Relaxed structures: NbN

Films of NbN with (110) faces were cut to different thicknesses. Each has the bulk's composition, and bare surfaces. The in-plane lattice was held at the bulk's, and all atoms relaxed.

The (110) surface of NbN (I41md), 4.1 Å film, relaxed in r2SCAN (VASP):
8
Lattice="4.1076 0 0 -2.0538 5.153 0 0 0 16.0599" pbc="T T F"
N -0.007 4.388 6.594
Nb -1.982 5.124 6.602
Nb 0.968 2.573 7.487
N 3.074 1.671 7.607
N 2.047 4.247 8.453
Nb -0.059 5.15 8.573
N 1.02 1.812 9.466
Nb -0.955 2.547 9.458

The (110) surface of NbN (I41md), 6.1 Å film, relaxed in r2SCAN (VASP):
12
Lattice="4.1076 0 0 -2.0538 5.153 0 0 0 18.0999" pbc="T T F"
N 0.009 4.359 6.551
Nb -1.956 5.126 6.587
Nb 0.927 2.568 7.463
N 3.081 1.677 7.594
N 2.044 4.333 8.556
Nb 0.002 5.146 8.562
N 1.017 1.757 9.544
Nb 3.083 2.57 9.538
N 0 4.254 10.506
Nb 1.954 5.144 10.637
N 3.09 1.783 11.549
Nb 1.125 2.549 11.512

The (110) surface of NbN (I41md), 7.1 Å film, relaxed in r2SCAN (VASP):
14
Lattice="4.1076 0 0 -2.0538 5.153 0 0 0 19.1199" pbc="T T F"
N 0.025 4.347 6.537
Nb -1.946 5.112 6.578
Nb 0.936 2.574 7.479
N 3.084 1.683 7.596
Nb 2.065 0.016 8.53
N 2.054 4.323 8.521
N 1.027 1.754 9.56
Nb 3.081 2.548 9.56
Nb 4.096 0.016 10.59
N 0 4.323 10.599
N 3.077 1.683 11.524
Nb 1.118 2.574 11.641
Nb -0.108 5.112 12.542
N 2.029 4.347 12.583
